Relaxed structures from a DFT study of In on Y's site in YOF (R-3m)

They can include metastable forms and reference structures, such as a clean host or a free molecule. Learned potentials proposed many of the starting structures, and made any amorphous part.

A periodic cell (F22InO22Y21, charge +2), relaxed in DD-RSH-CAM:
66
Lattice="7.5924 -6.5752 0 -7.5924 -2.1917 6.2998 -1.8981 -7.6711 -6.2998" pbc="T T T"
F -0.113 -8.705 -5.481
Y 3.653 -13.067 -4.798
Y -1.932 -9.911 -4.559
Y 1.851 -9.822 -4.534
O -2.014 -7.605 -4.122
O -0.044 -10.976 -4
O 1.887 -7.621 -3.985
O 1.923 -14.161 -3.896
O 3.737 -10.983 -3.946
O -2.826 -7.127 -3.029
O -5.728 -9.895 -2.27
O -1.838 -9.76 -2.252
O 1.862 -9.817 -2.274
O 5.708 -9.82 -2.297
O -0.053 -13.156 -2.246
O -0.067 -6.678 -2.233
Y 5.708 -7.646 -1.763
Y -0.007 -10.961 -1.747
Y -3.809 -10.924 -1.707
Y 3.817 -10.759 -1.703
Y -5.854 -7.786 -1.673
Y 1.916 -7.642 -1.719
Y -0.046 -4.408 -1.71
In -1.664 -7.812 -1.455
F 2.359 -12.311 -1.109
F -2.108 -5.568 -0.768
F -1.942 -11.98 -0.69
F -7.612 -8.785 -0.65
F 3.783 -8.738 -0.71
F -3.803 -8.554 -0.747
F 1.848 -5.495 -0.697
F -0.01 -2.199 -0.651
F -5.766 -12.018 -0.631
F 0.072 -8.821 -0.546
F 0.173 -11.157 0.572
F -1.945 -14.191 0.664
F -3.834 -10.905 0.695
F -1.853 -7.675 0.665
F -5.77 -7.619 0.706
F 5.625 -7.641 0.667
F -0.097 -4.405 0.675
F 3.732 -4.372 0.651
F -3.852 -4.314 0.716
F 1.955 -7.635 0.769
Y -1.902 -12.068 1.738
Y -3.793 -8.762 1.745
Y -7.567 -8.723 1.772
Y 0.036 -8.746 1.803
Y 3.783 -8.743 1.789
Y -5.698 -5.477 1.807
Y -1.936 -5.451 1.762
Y 1.868 -5.483 1.775
O -1.854 -9.872 2.256
O -3.8 -6.573 2.291
O -0.037 -6.556 2.317
O -1.896 -3.254 2.338
O 1.88 -9.865 2.352
O -7.62 -6.601 2.361
O -3.785 -8.755 3.985
O -0.011 -8.74 4.043
O -5.735 -5.497 4.016
O -1.948 -5.428 4.017
Y -3.835 -6.555 4.541
Y -0.053 -6.533 4.567
Y -5.736 -3.315 4.599
F -1.939 -7.633 5.56

A periodic cell (F22InO22Y21), relaxed in DD-RSH-CAM:
66
Lattice="7.5924 -6.5752 0 -7.5924 -2.1917 6.2998 -1.8981 -7.6711 -6.2998" pbc="T T T"
F 0.019 -8.796 -5.617
Y 3.801 -13.159 -4.576
Y -1.893 -9.855 -4.575
Y 1.899 -9.869 -4.546
O -1.901 -7.664 -4.111
O 1.932 -14.218 -3.966
O 3.797 -11.011 -3.976
O -0.017 -10.944 -3.959
O 1.874 -7.654 -3.988
O -0.003 -13.157 -2.289
O -5.718 -9.871 -2.324
O 1.922 -9.87 -2.316
O 5.69 -9.829 -2.327
O -1.895 -9.732 -2.25
O -3.686 -6.644 -2.233
O -0.107 -6.647 -2.241
In -1.898 -7.672 -1.869
Y 5.687 -7.655 -1.759
Y 3.826 -10.965 -1.727
Y -3.808 -10.942 -1.733
Y 0.014 -10.936 -1.721
Y -5.678 -7.69 -1.722
Y 1.889 -7.691 -1.729
Y -0.026 -4.393 -1.722
F 1.932 -12.056 -0.728
F -5.682 -12.047 -0.707
F -1.91 -11.995 -0.739
F -7.586 -8.781 -0.68
F 3.783 -8.785 -0.701
F 1.865 -5.496 -0.734
F -0.009 -2.196 -0.691
F -3.953 -8.874 -0.622
F 0.166 -8.868 -0.613
F -1.894 -5.29 -0.631
F -1.899 -7.659 0.496
F -1.892 -14.193 0.657
F -3.802 -11.021 0.749
F -0.003 -11.044 0.718
F 5.663 -7.684 0.671
F -5.729 -7.633 0.709
F 1.953 -7.625 0.73
F -3.824 -4.365 0.739
F 0.048 -4.366 0.72
F 3.754 -4.374 0.689
Y -1.9 -12.061 1.745
Y -7.599 -8.772 1.724
Y -3.805 -8.768 1.721
Y -0.003 -8.759 1.716
Y 3.792 -8.76 1.744
Y -1.899 -5.469 1.722
Y -5.703 -5.485 1.756
Y 1.903 -5.471 1.766
O 1.874 -9.859 2.291
O -1.898 -9.833 2.266
O -7.601 -6.618 2.343
O -3.781 -6.59 2.283
O -0.017 -6.577 2.281
O -1.871 -3.271 2.315
O -3.799 -8.77 4.001
O -0.01 -8.756 4.002
O -5.695 -5.481 3.996
O -1.903 -5.478 3.995
Y -3.797 -6.575 4.546
Y -0.008 -6.566 4.547
Y -5.708 -3.288 4.547
F -1.908 -7.661 5.623

A periodic cell (F22InO22Y21, charge -1, net moment 1 μB), relaxed in DD-RSH-CAM:
66
Lattice="7.5924 -6.5752 0 -7.5924 -2.1917 6.2998 -1.8981 -7.6711 -6.2998" pbc="T T T"
F 0.023 -8.788 -5.634
Y 3.785 -13.147 -4.581
Y -1.891 -9.89 -4.58
Y 1.92 -9.866 -4.565
O -1.894 -7.676 -4.12
O 0.029 -10.952 -4.004
O 3.812 -10.977 -4.013
O 1.906 -7.679 -4.022
O 0.016 -13.146 -2.285
O -5.719 -9.875 -2.331
O -1.894 -9.926 -2.345
O 1.928 -9.868 -2.331
O 5.686 -9.848 -2.315
O -3.837 -6.556 -2.333
O 0.055 -6.555 -2.336
In -1.893 -7.679 -1.935
Y -3.802 -10.951 -1.753
Y 5.686 -7.671 -1.754
Y 3.809 -10.969 -1.744
Y 0.021 -10.946 -1.741
Y -5.679 -7.679 -1.743
Y 1.896 -7.685 -1.746
Y -0.022 -4.392 -1.738
F -5.69 -12.057 -0.71
F -1.899 -12.054 -0.71
F 1.9 -12.041 -0.685
F -7.586 -8.776 -0.7
F 3.788 -8.776 -0.698
F 1.905 -5.469 -0.687
F -0.018 -2.187 -0.695
F -4.003 -8.889 -0.599
F 0.207 -8.887 -0.599
F -1.896 -5.248 -0.59
F -1.887 -14.227 0.663
F -3.78 -11.017 0.709
F -0.026 -11.011 0.718
F 5.663 -7.682 0.67
F -5.738 -7.625 0.715
F 1.935 -7.628 0.716
F -3.858 -4.368 0.728
F 0.056 -4.366 0.722
F 3.801 -4.38 0.683
F -1.905 -7.657 0.955
Y -1.899 -12.058 1.74
Y -7.571 -8.756 1.722
Y -3.786 -8.756 1.736
Y 3.778 -8.772 1.734
Y -0.023 -8.75 1.736
Y -1.912 -5.489 1.742
Y -5.724 -5.467 1.754
Y 1.916 -5.474 1.758
O -1.905 -9.884 2.304
O 1.865 -9.854 2.297
O -7.612 -6.58 2.311
O -3.843 -6.555 2.317
O 3.807 -6.58 2.296
O 0.031 -6.546 2.313
O -1.91 -3.285 2.28
O -3.799 -8.764 4.007
O -0.015 -8.753 4.01
O -5.718 -5.467 4.016
O -1.903 -5.483 4.003
Y -3.812 -6.569 4.549
Y -5.71 -3.281 4.544
Y 0.003 -6.559 4.551
F -1.904 -7.664 5.604

A periodic cell (F22InO22Y21, charge -2), relaxed in DD-RSH-CAM:
66
Lattice="7.5924 -6.5752 0 -7.5924 -2.1917 6.2998 -1.8981 -7.6711 -6.2998" pbc="T T T"
F 0.061 -8.807 -5.658
Y 3.81 -13.163 -4.56
Y -1.872 -9.894 -4.565
Y 1.953 -9.878 -4.588
O -1.876 -7.695 -4.171
O 0.09 -10.969 -4.036
O 3.85 -10.959 -4.04
O 1.944 -7.712 -4.05
O -1.883 -10.147 -2.401
O 1.953 -9.878 -2.357
O -4.005 -6.461 -2.379
O 0.249 -6.451 -2.381
O 0.026 -13.161 -2.297
O 5.699 -9.837 -2.326
Y -3.793 -10.973 -1.77
Y 0.038 -10.97 -1.764
Y 3.808 -10.961 -1.764
Y -5.687 -7.685 -1.761
Y 1.922 -7.688 -1.765
Y 5.699 -7.678 -1.755
In -1.881 -7.688 -1.746
Y 0 -4.379 -1.749
F -5.675 -12.08 -0.723
F -1.879 -12.116 -0.681
F -7.581 -8.784 -0.712
F 3.794 -8.773 -0.706
F -0.006 -2.178 -0.701
F 1.854 -12.032 -0.645
F -4.074 -8.927 -0.584
F 0.29 -8.933 -0.595
F 1.969 -5.44 -0.645
F -1.886 -5.169 -0.563
F -1.868 -14.244 0.661
F -3.748 -11.026 0.673
F -0.043 -10.991 0.722
F 5.656 -7.695 0.651
F -5.743 -7.624 0.727
F 1.931 -7.629 0.702
F -3.883 -4.377 0.711
F 0.082 -4.365 0.724
F 3.862 -4.391 0.677
F -1.901 -7.653 1.054
Y -1.888 -12.054 1.724
Y -7.566 -8.767 1.744
Y -3.79 -8.763 1.733
Y -0.011 -8.755 1.733
Y 3.776 -8.783 1.715
Y -5.729 -5.468 1.742
Y -1.903 -5.48 1.739
Y 1.934 -5.48 1.741
O -1.938 -3.296 2.249
O -1.904 -9.884 2.304
O 1.861 -9.859 2.293
O -7.616 -6.551 2.291
O 3.797 -6.617 2.268
O -3.85 -6.549 2.317
O 0.05 -6.543 2.311
O -3.823 -2.224 3.948
O -3.783 -8.763 3.999
O -0.003 -8.76 3.998
O -5.707 -5.461 4.014
O -1.895 -5.496 3.992
Y -3.806 -6.575 4.545
Y -5.697 -3.28 4.545
Y 0.015 -6.564 4.552
F -1.885 -7.672 5.582

A periodic cell (F22InO22Y21, charge +1, net moment 1 μB), relaxed in DD-RSH-CAM:
66
Lattice="7.5924 -6.5752 0 -7.5924 -2.1917 6.2998 -1.8981 -7.6711 -6.2998" pbc="T T T"
F -0.028 -8.765 -5.587
Y 3.692 -13.092 -4.611
Y -1.899 -9.966 -4.593
Y 1.877 -9.842 -4.545
O -1.91 -7.65 -4.273
O -0.024 -10.97 -3.969
O 3.757 -10.98 -3.989
O 1.892 -7.637 -3.984
O 0 -13.152 -2.277
O -5.694 -9.857 -2.307
O 1.904 -9.859 -2.301
O 5.689 -9.86 -2.321
O -1.893 -9.656 -2.323
O -3.61 -6.682 -2.333
O -0.18 -6.685 -2.328
Y 3.829 -10.965 -1.735
Y -3.81 -10.93 -1.723
Y 0.017 -10.935 -1.726
Y -5.668 -7.687 -1.737
Y 1.882 -7.695 -1.722
Y 5.691 -7.668 -1.739
Y -0.03 -4.398 -1.741
In -1.896 -7.674 -1.613
F 1.976 -12.079 -0.76
F -5.699 -12.029 -0.676
F -1.902 -11.957 -0.739
F -7.561 -8.765 -0.674
F 3.794 -8.791 -0.693
F 1.816 -5.523 -0.747
F -0.013 -2.227 -0.683
F -3.85 -8.803 -0.629
F 0.061 -8.804 -0.621
F -1.9 -5.41 -0.639
F -1.897 -7.668 0.582
F -1.894 -14.205 0.671
F -3.801 -10.988 0.737
F 0.031 -11.022 0.698
F 1.936 -7.652 0.721
F 5.694 -7.673 0.698
F -5.693 -7.636 0.704
F -3.806 -4.372 0.729
F 0.017 -4.395 0.718
F 3.732 -4.381 0.68
Y -1.898 -12.052 1.742
Y 3.8 -8.765 1.748
Y -7.5 -8.705 1.695
Y -3.782 -8.775 1.757
Y 0.017 -8.773 1.756
Y -5.678 -5.465 1.762
Y -1.911 -5.484 1.761
Y 1.875 -5.499 1.772
O -1.881 -9.852 2.289
O 1.9 -9.855 2.312
O -7.573 -6.595 2.326
O -3.782 -6.592 2.303
O -0.021 -6.588 2.306
O 3.802 -6.54 2.322
O -1.872 -3.297 2.325
O -3.801 -8.78 4.019
O 0 -8.765 4.029
O -5.698 -5.483 4.009
O -1.907 -5.468 4.024
Y -3.805 -6.577 4.554
Y -0.006 -6.569 4.565
Y -5.697 -3.291 4.566
F -1.917 -7.661 5.634

A periodic cell (F22InO22Y21, charge +1, net moment 1 μB), relaxed in DD-RSH-CAM:
66
Lattice="7.5924 -6.5752 0 -7.5924 -2.1917 6.2998 -1.8981 -7.6711 -6.2998" pbc="T T T"
F -0.019 -8.778 -5.59
Y 3.687 -13.096 -4.618
Y -1.894 -9.964 -4.597
Y 1.882 -9.844 -4.55
O -1.916 -7.642 -4.297
O 1.911 -14.204 -3.972
O -0.019 -10.968 -3.963
O 3.759 -10.997 -3.986
O 1.89 -7.631 -3.991
O -0.009 -13.166 -2.282
O -5.699 -9.864 -2.329
O 1.908 -9.85 -2.312
O 5.688 -9.84 -2.343
O -1.895 -9.658 -2.327
O -3.602 -6.69 -2.317
O -0.178 -6.685 -2.324
Y 3.831 -10.959 -1.743
Y -3.814 -10.934 -1.729
Y 0.027 -10.943 -1.727
Y -5.669 -7.693 -1.737
Y 1.89 -7.695 -1.727
Y 5.694 -7.664 -1.747
Y -0.032 -4.39 -1.741
In -1.881 -7.684 -1.629
F 1.984 -12.079 -0.803
F -1.903 -11.937 -0.761
F 1.813 -5.525 -0.77
F -5.692 -12.014 -0.675
F -7.542 -8.777 -0.665
F 3.791 -8.806 -0.698
F -0.017 -2.234 -0.68
F -3.914 -8.846 -0.612
F 0.094 -8.827 -0.605
F -1.898 -5.328 -0.627
F -1.917 -7.652 0.527
F -1.882 -14.173 0.649
F 0.04 -11.054 0.69
F 5.673 -7.684 0.685
F -5.705 -7.605 0.707
F 1.95 -7.639 0.721
F -3.831 -4.376 0.747
F 0.045 -4.395 0.727
F 3.727 -4.382 0.669
F -3.788 -11.01 0.757
Y -1.892 -12.048 1.734
Y -3.784 -8.775 1.749
Y 3.798 -8.768 1.741
Y -7.501 -8.701 1.692
Y 0.026 -8.772 1.757
Y -5.679 -5.47 1.768
Y -1.911 -5.478 1.753
Y 1.874 -5.495 1.775
O 1.886 -9.853 2.312
O -1.873 -9.832 2.273
O -7.576 -6.597 2.341
O -3.773 -6.6 2.302
O -0.031 -6.594 2.297
O -1.87 -3.3 2.319
O -3.794 -8.785 4.018
O 0.003 -8.76 4.04
O -5.689 -5.479 4.005
O -1.911 -5.47 4.023
Y -3.804 -6.582 4.549
Y -0.013 -6.565 4.56
Y -5.692 -3.29 4.564
F -1.915 -7.658 5.638
